Relaxed structures: PdAl

In PdAl, one Pd atom in 16 was replaced by Ni, Pt or Au. All runs used one cell of 32 atoms, in which the atoms and the lattice relaxed.

PdAl (Pm-3m), relaxed in HSE12s:
{"group": "Pm-3m", "cell": {"a": 3.049}, "sites": [["Al", "1b", 0.5, 0.5, 0.5], ["Pd", "1a", 0, 0, 0]]}

Ni substituting for Pd in PdAl (Pm-3m), 1 in 16, relaxed in r2SCAN:
{"group": "Fm-3m", "cell": {"a": 12.166}, "sites": [["Al", "32f", 0.1219, 0.1219, 0.1219], ["Al", "32f", 0.1253, 0.1253, 0.3747], ["Ni", "4a", 0, 0, 0], ["Pd", "4b", 0, 0, 0.5], ["Pd", "8c", 0.25, 0.25, 0.25], ["Pd", "24d", 0, 0.25, 0.25], ["Pd", "24e", 0, 0, 0.2498]]}

Ni substituting for Pd in PdAl (Pm-3m), 1 in 16, relaxed in PBEsol:
{"group": "Fm-3m", "cell": {"a": 12.132}, "sites": [["Al", "32f", 0.122, 0.122, 0.122], ["Al", "32f", 0.1253, 0.1253, 0.3747], ["Ni", "4a", 0, 0, 0], ["Pd", "4b", 0, 0, 0.5], ["Pd", "8c", 0.25, 0.25, 0.25], ["Pd", "24d", 0, 0.25, 0.25], ["Pd", "24e", 0, 0, 0.2499]]}

Ni substituting for Pd in PdAl (Pm-3m), 1 in 16, relaxed in r2SCAN+rVV10:
{"group": "Fm-3m", "cell": {"a": 12.135}, "sites": [["Al", "32f", 0.1219, 0.1219, 0.1219], ["Al", "32f", 0.1253, 0.1253, 0.3747], ["Ni", "4a", 0, 0, 0], ["Pd", "4b", 0, 0, 0.5], ["Pd", "8c", 0.25, 0.25, 0.25], ["Pd", "24d", 0, 0.25, 0.25], ["Pd", "24e", 0, 0, 0.2498]]}

Ni substituting for Pd in PdAl (Pm-3m), 1 in 16, relaxed in HSE06:
{"group": "Fm-3m", "cell": {"a": 12.171}, "sites": [["Al", "32f", 0.1216, 0.1216, 0.1216], ["Al", "32f", 0.1254, 0.1254, 0.3746], ["Ni", "4a", 0, 0, 0], ["Pd", "4b", 0, 0, 0.5], ["Pd", "8c", 0.25, 0.25, 0.25], ["Pd", "24d", 0, 0.25, 0.25], ["Pd", "24e", 0, 0, 0.2503]]}

Ni substituting for Pd in PdAl (Pm-3m), 1 in 16, relaxed in HSE12s:
{"group": "Fm-3m", "cell": {"a": 12.154}, "sites": [["Al", "32f", 0.1215, 0.1215, 0.1215], ["Al", "32f", 0.1255, 0.1255, 0.3745], ["Ni", "4a", 0, 0, 0], ["Pd", "4b", 0, 0, 0.5], ["Pd", "8c", 0.25, 0.25, 0.25], ["Pd", "24d", 0, 0.25, 0.25], ["Pd", "24e", 0, 0, 0.2504]]}

Pt substituting for Pd in PdAl (Pm-3m), 1 in 16, relaxed in r2SCAN:
{"group": "Fm-3m", "cell": {"a": 12.21}, "sites": [["Al", "32f", 0.1249, 0.1249, 0.1249], ["Al", "32f", 0.125, 0.125, 0.375], ["Pd", "4b", 0, 0, 0.5], ["Pd", "8c", 0.25, 0.25, 0.25], ["Pd", "24d", 0, 0.25, 0.25], ["Pd", "24e", 0, 0, 0.251], ["Pt", "4a", 0, 0, 0]]}

Pt substituting for Pd in PdAl (Pm-3m), 1 in 16, relaxed in PBEsol:
{"group": "Fm-3m", "cell": {"a": 12.175}, "sites": [["Al", "32f", 0.125, 0.125, 0.375], ["Al", "32f", 0.125, 0.125, 0.125], ["Pd", "4b", 0, 0, 0.5], ["Pd", "8c", 0.25, 0.25, 0.25], ["Pd", "24d", 0, 0.25, 0.25], ["Pd", "24e", 0, 0, 0.2508], ["Pt", "4a", 0, 0, 0]]}

Pt substituting for Pd in PdAl (Pm-3m), 1 in 16, relaxed in r2SCAN+rVV10:
{"group": "Fm-3m", "cell": {"a": 12.178}, "sites": [["Al", "32f", 0.1249, 0.1249, 0.1249], ["Al", "32f", 0.125, 0.125, 0.375], ["Pd", "4b", 0, 0, 0.5], ["Pd", "8c", 0.25, 0.25, 0.25], ["Pd", "24d", 0, 0.25, 0.25], ["Pd", "24e", 0, 0, 0.2509], ["Pt", "4a", 0, 0, 0]]}

Pt substituting for Pd in PdAl (Pm-3m), 1 in 16, relaxed in HSE06:
{"group": "Fm-3m", "cell": {"a": 12.214}, "sites": [["Al", "32f", 0.1249, 0.1249, 0.1249], ["Al", "32f", 0.125, 0.125, 0.375], ["Pd", "4b", 0, 0, 0.5], ["Pd", "8c", 0.25, 0.25, 0.25], ["Pd", "24d", 0, 0.25, 0.25], ["Pd", "24e", 0, 0, 0.2505], ["Pt", "4a", 0, 0, 0]]}

Pt substituting for Pd in PdAl (Pm-3m), 1 in 16, relaxed in HSE12s:
{"group": "Fm-3m", "cell": {"a": 12.198}, "sites": [["Al", "32f", 0.1248, 0.1248, 0.1248], ["Al", "32f", 0.125, 0.125, 0.375], ["Pd", "4b", 0, 0, 0.5], ["Pd", "8c", 0.25, 0.25, 0.25], ["Pd", "24d", 0, 0.25, 0.25], ["Pd", "24e", 0, 0, 0.2507], ["Pt", "4a", 0, 0, 0]]}

Au substituting for Pd in PdAl (Pm-3m), 1 in 16, relaxed in r2SCAN:
{"group": "Fm-3m", "cell": {"a": 12.236}, "sites": [["Al", "32f", 0.1248, 0.1248, 0.3752], ["Al", "32f", 0.1268, 0.1268, 0.1268], ["Au", "4a", 0, 0, 0], ["Pd", "4b", 0, 0, 0.5], ["Pd", "8c", 0.25, 0.25, 0.25], ["Pd", "24d", 0, 0.25, 0.25], ["Pd", "24e", 0, 0, 0.2517]]}

Au substituting for Pd in PdAl (Pm-3m), 1 in 16, relaxed in PBEsol:
{"group": "Fm-3m", "cell": {"a": 12.201}, "sites": [["Al", "32f", 0.1248, 0.1248, 0.3752], ["Al", "32f", 0.1268, 0.1268, 0.1268], ["Au", "4a", 0, 0, 0], ["Pd", "4b", 0, 0, 0.5], ["Pd", "8c", 0.25, 0.25, 0.25], ["Pd", "24d", 0, 0.25, 0.25], ["Pd", "24e", 0, 0, 0.2516]]}

Au substituting for Pd in PdAl (Pm-3m), 1 in 16, relaxed in r2SCAN+rVV10:
{"group": "Fm-3m", "cell": {"a": 12.203}, "sites": [["Al", "32f", 0.1248, 0.1248, 0.3752], ["Al", "32f", 0.1268, 0.1268, 0.1268], ["Au", "4a", 0, 0, 0], ["Pd", "4b", 0, 0, 0.5], ["Pd", "8c", 0.25, 0.25, 0.25], ["Pd", "24d", 0, 0.25, 0.25], ["Pd", "24e", 0, 0, 0.2517]]}

Au substituting for Pd in PdAl (Pm-3m), 1 in 16, relaxed in HSE06:
{"group": "Fm-3m", "cell": {"a": 12.241}, "sites": [["Al", "32f", 0.1247, 0.1247, 0.3753], ["Al", "32f", 0.1271, 0.1271, 0.1271], ["Au", "4a", 0, 0, 0], ["Pd", "4b", 0, 0, 0.5], ["Pd", "8c", 0.25, 0.25, 0.25], ["Pd", "24d", 0, 0.25, 0.25], ["Pd", "24e", 0, 0, 0.2513]]}

Au substituting for Pd in PdAl (Pm-3m), 1 in 16, relaxed in HSE12s:
{"group": "Fm-3m", "cell": {"a": 12.226}, "sites": [["Al", "32f", 0.1247, 0.1247, 0.3753], ["Al", "32f", 0.1272, 0.1272, 0.1272], ["Au", "4a", 0, 0, 0], ["Pd", "4b", 0, 0, 0.5], ["Pd", "8c", 0.25, 0.25, 0.25], ["Pd", "24d", 0, 0.25, 0.25], ["Pd", "24e", 0, 0, 0.2512]]}
